Computed properties of Co4Pt3Pd (P4/mmm)

The starting structure is that of CoPt (P4/mmm), with 1/4 of the Pt replaced by Pd in one ordered arrangement.

How was it computed?
The geometry is from PBEsol (our DFT code, 420 eV cutoff) under symmetry constraints. Single-point runs followed with r2SCAN (VASP) and TM (VASP). Values from the machine-learned potential MACE-MPA-0 follow a separate relaxation.

Computing times, on virtual CPUs of a shared AMD EPYC server
Method | k-points | One run
PBEsol (our DFT code) | 15×15×3 | 87 s on 1 CPU
r2SCAN (VASP) | 15×15×3 | not given
TM (VASP) | 15×15×3 | not given
MACE-MPA-0 | n/a | under 1 s on 1 CPU
PBEsol+DMFT (w2dynamics) | 14×14×2 | not given
One run is the wall time to compute the 8-atom cell from scratch, at fixed geometry with those k-points, plus any analysis of its bands, orbitals and charges, which differs between methods. DMFT's k-points and times are for primitive cells, which can have fewer atoms, and one run covers its bands and all the iterations of its loop.

TM is Tao and Mo's meta-GGA, which comes from an expansion of the density matrix. The density of states is a broadened average over interpolated bands, and can be 20% or more from the value at the Fermi level itself. Bulk Co4Pt3Pd was computed with parallel spins. At its relaxed geometry under PBEsol, the lower of two antiparallel starts ends about 15 meV per magnetic atom higher, and no other order was tried.

Where are the atoms?
The crystal is tetragonal, P4/mmm (No. 123), with a = 2.653 Å, c = 14.643 Å. Its sites are Co 2g (0, 0, 0.1251), 2g (0, 0, 0.3752); Pd 1d (1/2, 1/2, 1/2); Pt 1c (1/2, 1/2, 0), 2h (1/2, 1/2, 0.2508).

What does the calculation predict?
Method | Bulk modulus (GPa) | Density of states within 0.4 eV of E_F (states/eV per atom) | Shear modulus (GPa)
PBEsol | 243 | 1.18 | 122
MACE-MPA-0 | 219 | n/a | 105
r2SCAN | n/a | 0.85 | n/a
TM | n/a | 0.98 | n/a

What is known of its stability?
At 0 K, PBEsol finds no imaginary vibration at the zone centre.